Relaxed structures: In2ZrF6

In In2ZrF6, one F atom in 18 (site 1 of 2) was replaced by O, Cl or Br. All runs used one cell of 27 atoms, in which the atoms and the lattice relaxed.

In2ZrF6 (C2/m), relaxed in HISS (doubtful: it relaxed to a cell whose proportions differ from the given one's by over 8%):
{"group": "C2/m", "cell": {"a": 7.022, "b": 7.738, "c": 7.425, "beta": 111.44}, "sites": [["F", "4i", 0.207, 0.5, 0.9947], ["F", "8j", 0.0747, 0.1815, 0.2049], ["In", "4i", 0.1207, 0.5, 0.303], ["Zr", "2a", 0, 0, 0]]}

O substituting for F (site 1 of 2) in In2ZrF6 (C2/m), 1 in 18, spin-polarized, relaxed in PBEsol:
27
Lattice="4.8112 0 6.3936 0 -7.5559 0 5.7544 -3.778 -5.9136" pbc="T T T"
F 5.414 -9.966 -4.53
F 5.414 -5.146 -4.53
In 5.806 -7.556 -3.857
In 3.205 -7.556 -1.818
In 7.14 -3.778 -1.555
F 3.744 -5.167 -1.257
F 3.744 -2.389 -1.257
F 7.025 -8.976 -1.051
F 7.025 -6.136 -1.051
F 1.598 -3.778 -0.077
Zr 0.103 -7.556 -0.045
O 2.053 -7.556 0.165
Zr 3.603 -3.778 0.164
F 5.646 -3.778 0.22
F 8.489 -3.778 0.178
F 4.955 -7.556 0.42
Zr 7.016 -7.556 0.401
F 9.042 -7.556 0.416
F 3.476 -5.205 1.594
F 3.476 -2.351 1.594
F 6.995 -8.964 1.795
F 6.995 -6.148 1.795
In 3.203 -7.556 1.928
In 7.668 -3.778 2.538
In 4.758 -3.778 4.25
F 4.88 -6.161 4.906
F 4.88 -1.395 4.906

O substituting for F (site 1 of 2) in In2ZrF6 (C2/m), 1 in 18, spin-polarized, relaxed in r2SCAN:
27
Lattice="4.8178 0 6.5657 0 -7.496 0 5.6383 -3.748 -5.9795" pbc="T T T"
F 5.24 -9.867 -4.577
F 5.24 -5.125 -4.577
In 5.722 -7.496 -3.883
In 3.161 -7.496 -1.788
In 7.091 -3.748 -1.506
F 3.806 -5.16 -1.237
F 3.806 -2.336 -1.237
F 7.056 -8.924 -0.961
F 7.056 -6.068 -0.961
F 1.581 -3.748 -0.172
Zr 0.098 -7.496 -0.006
O 2.044 -7.496 0.227
Zr 3.575 -3.748 0.153
F 5.629 -3.748 0.273
F 8.373 -3.748 0.266
F 4.884 -7.496 0.372
Zr 6.944 -7.496 0.484
F 8.973 -7.496 0.632
F 3.424 -5.179 1.58
F 3.424 -2.317 1.58
F 6.812 -8.921 1.858
F 6.812 -6.071 1.858
In 3.21 -7.496 1.983
In 7.501 -3.748 2.616
In 4.654 -3.748 4.399
F 4.907 -6.087 5.122
F 4.907 -1.409 5.122

O substituting for F (site 1 of 2) in In2ZrF6 (C2/m), 1 in 18, spin-polarized, relaxed in HSE06:
27
Lattice="4.9197 0 6.7096 0 -7.6188 0 5.792 -3.8094 -6.1366" pbc="T T T"
F 5.431 -10.058 -4.754
F 5.431 -5.18 -4.754
In 5.832 -7.619 -4.056
In 3.172 -7.619 -1.823
In 7.314 -3.809 -1.528
F 3.74 -5.199 -1.247
F 3.74 -2.42 -1.247
F 7.133 -9.046 -0.971
F 7.133 -6.192 -0.971
Zr 0.117 -7.619 -0.026
F 1.644 -3.809 0.009
O 2.058 -7.619 0.23
Zr 3.659 -3.809 0.172
F 5.703 -3.809 0.172
F 8.649 -3.809 0.213
F 5.04 -7.619 0.521
Zr 7.095 -7.619 0.47
F 9.126 -7.619 0.474
F 3.547 -5.25 1.595
F 3.547 -2.369 1.595
F 7.105 -9.03 1.859
F 7.105 -6.208 1.859
In 3.232 -7.619 1.959
In 7.772 -3.809 2.642
In 4.816 -3.809 4.559
F 5.054 -6.215 5.248
F 5.054 -1.404 5.248

O substituting for F (site 1 of 2) in In2ZrF6 (C2/m), 1 in 18, spin-polarized, relaxed in HISS:
27
Lattice="4.885 0 6.6966 0 -7.558 0 5.7137 -3.779 -6.0969" pbc="T T T"
F 5.332 -9.966 -4.721
F 5.332 -5.15 -4.721
In 5.748 -7.558 -4.002
In 3.144 -7.558 -1.789
In 7.225 -3.779 -1.522
F 3.735 -5.173 -1.228
F 3.735 -2.385 -1.228
F 7.089 -8.989 -0.944
F 7.089 -6.127 -0.944
Zr 0.107 -7.558 -0.022
F 1.613 -3.779 -0.046
O 2.046 -7.558 0.242
Zr 3.619 -3.779 0.179
F 5.66 -3.779 0.2
F 8.55 -3.779 0.206
F 4.975 -7.558 0.51
Zr 7.027 -7.558 0.488
F 9.056 -7.558 0.529
F 3.482 -5.223 1.589
F 3.482 -2.336 1.589
F 7.009 -8.973 1.868
F 7.009 -6.143 1.868
In 3.194 -7.558 1.973
In 7.664 -3.779 2.665
In 4.79 -3.779 4.562
F 5.035 -6.151 5.247
F 5.035 -1.407 5.247

Cl substituting for F (site 1 of 2) in In2ZrF6 (C2/m), 1 in 18, relaxed in PBEsol:
27
Lattice="4.5124 0 6.1074 0 -7.6962 0 6.4498 -3.8481 -6.4199" pbc="T T T"
F 6.514 -10.158 -4.907
F 6.514 -5.235 -4.907
In 7.018 -7.696 -4.4
In 4.257 -7.696 -2.431
In 7.339 -3.848 -2.208
F 3.867 -5.238 -1.789
F 3.867 -2.458 -1.789
F 7.381 -9.076 -1.481
F 7.381 -6.316 -1.481
Cl 2.127 -7.696 -0.52
F 1.675 -3.848 -0.421
Zr 3.703 -3.848 -0.353
F 5.759 -3.848 -0.25
Zr 10.63 -3.848 -0.187
F 5.351 -7.696 -0.089
Zr 7.397 -7.696 -0.027
F 9.426 -7.696 0.006
F 8.667 -3.848 0.208
F 3.702 -5.228 1.103
F 3.702 -2.468 1.103
F 7.32 -9.089 1.414
F 7.32 -6.304 1.414
In 3.761 -7.696 1.856
In 6.899 -3.848 1.993
In 4.072 -3.848 4.079
F 3.91 -6.29 4.843
F 3.91 -1.406 4.843

Cl substituting for F (site 1 of 2) in In2ZrF6 (C2/m), 1 in 18, relaxed in r2SCAN:
27
Lattice="4.4031 0 6.3948 0 -7.6107 0 6.3899 -3.8054 -6.7933" pbc="T T T"
F 6.396 -10.01 -5.318
F 6.396 -5.211 -5.318
In 6.921 -7.611 -4.754
In 4.298 -7.611 -2.485
In 7.113 -3.805 -2.27
F 3.911 -5.204 -1.805
F 3.911 -2.407 -1.805
F 7.26 -9 -1.493
F 7.26 -6.222 -1.493
Cl 2.108 -7.611 -0.554
F 1.612 -3.805 -0.493
Zr 3.641 -3.805 -0.389
Zr 10.436 -3.805 -0.301
F 5.709 -3.805 -0.209
F 5.255 -7.611 -0.133
Zr 7.319 -7.611 -0.048
F 9.354 -7.611 -0.046
F 8.462 -3.805 0.096
F 3.639 -5.193 1.059
F 3.639 -2.417 1.059
F 7.214 -9.01 1.383
F 7.214 -6.211 1.383
In 3.758 -7.611 1.861
In 6.81 -3.805 1.984
In 3.977 -3.805 4.293
F 3.746 -6.197 5.109
F 3.746 -1.413 5.109

Cl substituting for F (site 1 of 2) in In2ZrF6 (C2/m), 1 in 18, relaxed in HSE06:
27
Lattice="4.5658 0 6.5926 0 -7.7787 0 6.637 -3.8893 -7.0119" pbc="T T T"
F 6.565 -10.265 -5.569
F 6.565 -5.292 -5.569
In 6.973 -7.779 -5.005
In 4.25 -7.779 -2.428
In 7.306 -3.889 -2.29
F 3.939 -5.285 -1.715
F 3.939 -2.494 -1.715
F 7.512 -9.172 -1.58
F 7.512 -6.385 -1.58
Cl 2.165 -7.779 -0.391
Zr 10.844 -3.889 -0.366
F 1.762 -3.889 -0.319
Zr 3.792 -3.889 -0.288
F 9.613 -7.779 -0.191
F 5.861 -3.889 -0.226
F 5.521 -7.779 -0.148
Zr 7.57 -7.779 -0.146
F 8.858 -3.889 -0.076
F 3.83 -5.275 1.155
F 3.83 -2.503 1.155
F 7.545 -9.179 1.282
F 7.545 -6.379 1.282
In 3.984 -7.779 1.909
In 7.226 -3.889 1.918
In 4.286 -3.889 4.539
F 4.025 -6.37 5.246
F 4.025 -1.408 5.246

Cl substituting for F (site 1 of 2) in In2ZrF6 (C2/m), 1 in 18, relaxed in HISS:
27
Lattice="4.5449 0 6.6656 0 -7.7043 0 6.4978 -3.8521 -7.0079" pbc="T T T"
F 6.42 -10.153 -5.565
F 6.42 -5.255 -5.565
In 6.844 -7.704 -4.981
In 4.237 -7.704 -2.404
In 7.236 -3.852 -2.238
F 3.928 -5.252 -1.694
F 3.928 -2.453 -1.694
F 7.415 -9.097 -1.511
F 7.415 -6.312 -1.511
Cl 2.156 -7.704 -0.389
F 1.716 -3.852 -0.358
Zr 3.741 -3.852 -0.28
Zr 10.691 -3.852 -0.284
F 5.806 -3.852 -0.174
F 5.411 -7.704 -0.12
Zr 7.461 -7.704 -0.08
F 9.497 -7.704 -0.093
F 8.702 -3.852 -0.001
F 3.754 -5.239 1.157
F 3.754 -2.466 1.157
F 7.402 -9.106 1.338
F 7.402 -6.302 1.338
In 3.894 -7.704 1.936
In 7.094 -3.852 1.973
In 4.265 -3.852 4.59
F 4.004 -6.295 5.331
F 4.004 -1.409 5.331

Br substituting for F (site 1 of 2) in In2ZrF6 (C2/m), 1 in 18, relaxed in PBEsol (doubtful):
27
Lattice="4.6651 0 6.0806 0 -7.7205 0 6.6896 -3.8602 -6.4069" pbc="T T T"
F 6.299 -10.182 -4.907
F 6.299 -5.259 -4.907
In 6.869 -7.72 -4.373
In 4.162 -7.72 -2.287
In 7.335 -3.86 -2.324
F 7.62 -9.094 -1.714
F 7.62 -6.347 -1.714
F 3.998 -5.268 -1.559
F 3.998 -2.452 -1.559
F 5.617 -7.72 -0.284
Zr 7.677 -7.72 -0.256
F 9.698 -7.72 -0.215
F 5.987 -3.86 -0.214
F 8.856 -3.86 -0.157
Zr 10.856 -3.86 -0.245
F 1.898 -3.86 -0.118
Zr 3.911 -3.86 -0.135
Br 2.205 -7.72 -0.023
F 7.564 -9.126 1.171
F 7.564 -6.315 1.171
F 4.085 -5.221 1.334
F 4.085 -2.5 1.334
In 7.329 -3.86 1.852
In 4.508 -7.72 2.02
In 4.602 -3.86 4.079
F 4.162 -6.325 4.731
F 4.162 -1.395 4.731

Br substituting for F (site 1 of 2) in In2ZrF6 (C2/m), 1 in 18, relaxed in HSE06:
27
Lattice="4.6827 0 6.4686 0 -7.7884 0 6.8463 -3.8942 -6.9166" pbc="T T T"
F 6.467 -10.277 -5.463
F 6.467 -5.3 -5.463
In 6.951 -7.788 -4.863
In 7.298 -3.894 -2.408
In 4.223 -7.788 -2.317
F 7.704 -9.173 -1.801
F 7.704 -6.404 -1.801
F 4.066 -5.298 -1.552
F 4.066 -2.49 -1.552
Zr 7.79 -7.788 -0.359
F 9.822 -7.788 -0.379
Zr 11.019 -3.894 -0.401
F 5.73 -7.788 -0.318
F 9.026 -3.894 -0.309
F 6.061 -3.894 -0.218
F 1.962 -3.894 -0.081
Zr 3.971 -3.894 -0.129
Br 2.231 -7.788 -0.049
F 7.736 -9.197 1.059
F 7.736 -6.38 1.059
F 4.163 -5.267 1.319
F 4.163 -2.521 1.319
In 7.499 -3.894 1.781
In 4.552 -7.788 2.008
In 4.611 -3.894 4.449
F 4.194 -6.388 5.098
F 4.194 -1.4 5.098

Br substituting for F (site 1 of 2) in In2ZrF6 (C2/m), 1 in 18, relaxed in HISS:
27
Lattice="4.6595 0 6.5924 0 -7.7046 0 6.6952 -3.8523 -6.9566" pbc="T T T"
F 6.314 -10.15 -5.504
F 6.314 -5.259 -5.504
In 6.804 -7.705 -4.892
In 4.223 -7.705 -2.319
In 7.255 -3.852 -2.339
F 7.614 -9.094 -1.688
F 7.614 -6.316 -1.688
F 4.049 -5.258 -1.563
F 4.049 -2.447 -1.563
F 5.618 -7.705 -0.262
Zr 7.677 -7.705 -0.257
Zr 10.856 -3.852 -0.311
F 9.707 -7.705 -0.235
F 1.901 -3.852 -0.165
F 5.995 -3.852 -0.184
F 8.859 -3.852 -0.216
Br 2.214 -7.705 -0.087
Zr 3.912 -3.852 -0.147
F 7.591 -9.11 1.157
F 7.591 -6.299 1.157
F 4.066 -5.228 1.294
F 4.066 -2.477 1.294
In 7.356 -3.852 1.857
In 4.421 -7.705 2.039
In 4.591 -3.852 4.556
F 4.154 -6.3 5.236
F 4.154 -1.404 5.236
